Relaxed structures: Co3Pd2Ni3

In Co3Pd2Ni3, every Ni atom was replaced by Fe, Ge or Pt. Each began in the structure of Co3Pd2Ni3, and the atoms and the lattice relaxed within its symmetry.

Co3Pd2Ge3 (P3m1), held on the lattice of Co3Pd2Ni3, spin-polarized, relaxed in PBEsol:
{"group": "P3m1", "cell": {"a": 2.567, "c": 16.343}, "sites": [["Co", "1c", "2/3", "1/3", 0.0485], ["Co", "1c", "2/3", "1/3", 0.312], ["Co", "1c", "2/3", "1/3", 0.8222], ["Ge", "1a", 0, 0, 0.4291], ["Ge", "1a", 0, 0, 0.704], ["Ge", "1a", 0, 0, 0.9363], ["Pd", "1a", 0, 0, 0.1809], ["Pd", "1c", "2/3", "1/3", 0.567]]}
